Relaxed structures: Cu2CdGeSe4

The amount of Ru in Cu2CdGeSe4 was varied, by putting it in place of one Cu atom in cells of 64, 40 and 16 atoms. In each cell the atoms and the lattice relaxed.

Ru substituting for Cu in Cu2CdGeSe4 (I-42m), 6.25% Ru, spin-polarized, relaxed in r2SCAN:
{"group": "I-4", "cell": {"a": 11.562, "c": 22.237}, "sites": [["Cd", "8g", 0.0007, 0.7502, 0.3747], ["Cd", "8g", 0.0018, 0.7488, 0.8742], ["Cu", "2b", 0, 0, 0.5], ["Cu", "2c", 0, 0.5, 0.25], ["Cu", "2d", 0, 0.5, 0.75], ["Cu", "4e", 0, 0, 0.2502], ["Cu", "4f", 0, 0.5, 0.0003], ["Cu", "8g", 0.2475, 0.7519, 0.4988], ["Cu", "8g", 0.2494, 0.7502, 0.7505], ["Ge", "8g", 0.0003, 0.7501, 0.6252], ["Ge", "8g", 0.0016, 0.7484, 0.1259], ["Ru", "2a", 0, 0, 0], ["Se", "8g", 0.1145, 0.3652, 0.5575], ["Se", "8g", 0.1145, 0.1346, 0.1925], ["Se", "8g", 0.1148, 0.3656, 0.0578], ["Se", "8g", 0.1151, 0.135, 0.6927], ["Se", "8g", 0.1152, 0.8661, 0.5576], ["Se", "8g", 0.1153, 0.6348, 0.6928], ["Se", "8g", 0.1168, 0.6332, 0.1936], ["Se", "8g", 0.1203, 0.8626, 0.058]]}

Ru substituting for Cu in Cu2CdGeSe4 (I-42m), 6.25% Ru, spin-polarized, relaxed in PBEsol:
{"group": "I-4", "cell": {"a": 11.468, "c": 22.159}, "sites": [["Cd", "8g", 0.0008, 0.7502, 0.3745], ["Cd", "8g", 0.0036, 0.7476, 0.8741], ["Cu", "2b", 0, 0, 0.5], ["Cu", "2c", 0, 0.5, 0.25], ["Cu", "2d", 0, 0.5, 0.75], ["Cu", "4e", 0, 0, 0.2504], ["Cu", "4f", 0, 0.5, 0.0007], ["Cu", "8g", 0.2487, 0.7501, 0.4989], ["Cu", "8g", 0.2491, 0.75, 0.7507], ["Ge", "8g", 0.0003, 0.7501, 0.625], ["Ge", "8g", 0.0014, 0.7487, 0.126], ["Ru", "2a", 0, 0, 0], ["Se", "8g", 0.1154, 0.3664, 0.5559], ["Se", "8g", 0.1158, 0.1329, 0.1936], ["Se", "8g", 0.1161, 0.134, 0.6936], ["Se", "8g", 0.1162, 0.3669, 0.0571], ["Se", "8g", 0.1169, 0.6334, 0.6935], ["Se", "8g", 0.1174, 0.8669, 0.5566], ["Se", "8g", 0.1185, 0.6321, 0.1946], ["Se", "8g", 0.12, 0.868, 0.0561]]}

Ru substituting for Cu in Cu2CdGeSe4 (I-42m), 10% Ru, spin-polarized, relaxed in r2SCAN:
{"group": "I-4", "cell": {"a": 12.928, "c": 11.148}, "sites": [["Cd", "2c", 0, 0.5, 0.25], ["Cd", "8g", 0.0991, 0.2013, 0.7464], ["Cu", "2b", 0, 0, 0.5], ["Cu", "8g", 0.0999, 0.6994, 0.9965], ["Cu", "8g", 0.1003, 0.6996, 0.5], ["Ge", "2d", 0, 0.5, 0.75], ["Ge", "8g", 0.0993, 0.2019, 0.2526], ["Ru", "2a", 0, 0, 0], ["Se", "8g", 0.0413, 0.8425, 0.1175], ["Se", "8g", 0.0468, 0.3614, 0.8838], ["Se", "8g", 0.054, 0.3405, 0.3877], ["Se", "8g", 0.0625, 0.854, 0.6137], ["Se", "8g", 0.2371, 0.2462, 0.115]]}

Ru substituting for Cu in Cu2CdGeSe4 (I-42m), 10% Ru, spin-polarized, relaxed in PBEsol:
{"group": "I-4", "cell": {"a": 12.811, "c": 11.124}, "sites": [["Cd", "2c", 0, 0.5, 0.25], ["Cd", "8g", 0.0986, 0.202, 0.7456], ["Cu", "2b", 0, 0, 0.5], ["Cu", "8g", 0.0989, 0.6986, 0.4996], ["Cu", "8g", 0.1, 0.7021, 0.9956], ["Ge", "2d", 0, 0.5, 0.75], ["Ge", "8g", 0.0986, 0.2019, 0.253], ["Ru", "2a", 0, 0, 0], ["Se", "8g", 0.0432, 0.8468, 0.1135], ["Se", "8g", 0.0469, 0.3598, 0.8856], ["Se", "8g", 0.0552, 0.3432, 0.39], ["Se", "8g", 0.0611, 0.8531, 0.6116], ["Se", "8g", 0.2378, 0.2478, 0.1136]]}

Ru substituting for Cu in Cu2CdGeSe4 (I-42m), 25% Ru, relaxed in r2SCAN:
16
Lattice="-2.9189 2.8873 -5.6569 2.9189 -2.8873 -5.6569 -5.7973 -5.7341 0" pbc="T T T"
Se -4.318 -4.229 -9.754
Se -1.559 -1.512 -9.732
Cu -5.807 -2.857 -8.426
Cu -2.909 0.01 -8.426
Se -4.329 -7.116 -7.3
Se -1.448 -4.372 -7.3
Se -4.483 -1.301 -7.145
Se -1.335 1.321 -7.145
Cd -2.883 -2.784 -5.667
Cd -2.934 2.804 -5.667
Ge -0.015 -5.698 -5.647
Ge 0.036 -0.057 -5.647
Se -4.378 -4.372 -4.098
Se -1.339 -1.355 -4.075
Ru -5.807 -2.857 -2.936
Cu -2.909 0.01 -2.859

Ru substituting for Cu in Cu2CdGeSe4 (I-42m), 25% Ru, relaxed in PBEsol:
16
Lattice="-2.8865 2.8606 -5.635 2.8865 -2.8606 -5.635 -5.7476 -5.6958 0" pbc="T T T"
Se -4.294 -4.215 -9.711
Se -1.543 -1.499 -9.674
Cu -5.754 -2.842 -8.395
Cu -2.88 0.006 -8.39
Se -4.281 -7.085 -7.282
Se -1.454 -4.32 -7.282
Se -7.07 -4.382 -7.139
Se -4.438 -1.301 -7.139
Ge -0.037 -5.646 -5.628
Cd -2.859 -2.746 -5.639
Ge 0.049 -0.062 -5.628
Cd -2.901 2.759 -5.639
Se -4.327 -4.329 -4.076
Se -1.331 -1.349 -4.039
Ru -5.754 -2.842 -2.922
Cu -2.88 0.006 -2.849
